Sm2Ni3Sn (P63/mmc)

The starting structure is that of Zr2Fe3Ge (P63/mmc), with Zr replaced by Sm, Fe replaced by Ni, and Ge replaced by Sn.

Method
VASP relaxed the atoms and the lattice in PBE, with PBE PAW potentials (Ni_pv, Sn_d, Sm_3), a 520 eV cutoff, Gaussian smearing of 0.1 eV and 6×6×3 k-points along the computed cell's own vectors. The spins are collinear and spin–orbit coupling is left out, so no moment has an orbital part. An atom's moment is the part within a sphere round it, so the atoms' moments needn't add up to the cell's.

Computing times, on virtual CPUs of a shared server
Method | k-points | Work | Runs | Total CPU time
PBE (VASP) | 6×6×3 | 1 cell of 12 atoms, relaxed | 5 | 5.5 h
A total includes any relaxation, mostly from another method's geometry, and further runs for band edges, spin states, other properties or references, whose cells and meshes can differ.

The 4f electrons of Sm are frozen in the core, as in Sm³⁺, so no computed moment includes theirs. By Hund's rules the free ion has 0.71 μB, from spin and orbit together, and a crystal's field can lower that. The PBE formation energy is against the pure elements, each relaxed by the same method, and has no fitted corrections. In a test on known compounds, such values lay typically 0.05 eV per atom from measured enthalpies, and over 0.18 in one case of ten. It doesn't show whether the crystal is stable against other compounds.

Results
Property | Method and value
Net spin moment of the 12-atom cell, without the 4f electrons of Sm | PBE gives 0.00 μB
Formation energy | PBE gives −0.437 eV/atom
Volume | PBE gives 18.15 Å³ per atom

In PBE the state given has no atom with a moment of 0.1 μB or more, and no gap or one of under 0.1 eV. Its spins started with sizes of 1.5 μB on Ni. The crystal was first relaxed from a start with parallel spins, and two other patterns of signs were then tried at that geometry. Both ended with much the same moments as the first. An order that wasn't tried may lie lower. The relaxation kept the symmetry of the atoms and their starting spins. Any distortions of under 0.02 Å were then averaged out.

Structure
The crystal is hexagonal (P63/mmc). Its 12-atom cell in JSON:
{"lattice_angstrom": [[5.4953, 0.0, 0.0], [-2.7477, 4.7591, 0.0], [0.0, 0.0, 8.3302]], "species": ["Ni", "Ni", "Ni", "Ni", "Ni", "Ni", "Sn", "Sn", "Sm", "Sm", "Sm", "Sm"], "fractional": [[0.6443, 0.8221, 0.75], [0.8221, 0.6443, 0.25], [0.8221, 0.1779, 0.25], [0.1779, 0.8221, 0.75], [0.1779, 0.3557, 0.75], [0.3557, 0.1779, 0.25], [0.0, 0.0, 0.0], [0.0, 0.0, 0.5], [0.3333, 0.6667, 0.4382], [0.6667, 0.3333, 0.9382], [0.3333, 0.6667, 0.0618], [0.6667, 0.3333, 0.5618]]}

Spin moments in μB, without the 4f electrons of Sm, in the same order of atoms:
PBE: 0.00 0.00 0.00 0.00 0.00 0.00 0.00 0.00 0.00 0.00 0.00 0.00